Computed properties of Hg4As (R-3m)

The starting structure is that of Tl4Bi (R-3m), with Bi replaced by As and Tl replaced by Hg.

How was it computed?
PBEsol: plane-wave DFT (VASP), gave the structure
PET-OMat-S: machine-learned potential, relaxed for itself

Computing times, on virtual CPUs of a shared server
Method | k-points | One run
PBEsol (VASP) | 14×14×14 | 2.3 min on 2 CPUs
r2SCAN (VASP) | 14×14×14 | 3.4 min on 8 CPUs
PET-OMat-S | n/a | under 1 s on 1 CPU
One run is the wall time to compute the 5-atom cell from scratch, at fixed geometry with those k-points, plus any analysis of its bands, orbitals and charges, which differs between methods.

A machine-learned potential finds that this structure, once disturbed, distorts and gains at least 170 meV per atom. The density of states is a broadened average over interpolated bands, and can be 20% or more from the value at the Fermi level itself.

What does the calculation predict?
Property | PBEsol | PET-OMat-S
Formation energy (eV/atom) | 0.164 | 0.204
Volume per atom (Å³) | 22.29 | 25.82
Density of states at E_F (states/eV per atom) | 0.47 | n/a

It has no band gap in PBEsol, and the states at the Fermi level are mainly Hg s and As p.

What is known of its stability?
At 0 K, PET-OMat-S finds it unstable, with imaginary vibration at the zone centre (down to 37i cm⁻¹). In PBEsol it is unstable against its elements.

Where are the atoms?
The crystal is trigonal, R-3m (No. 166, hexagonal axes), with a = 3.059 Å, c = 41.250 Å. Its sites are As 3a (0, 0, 0); Hg 6c (0, 0, 0.3974), 6c (0, 0, 0.2010).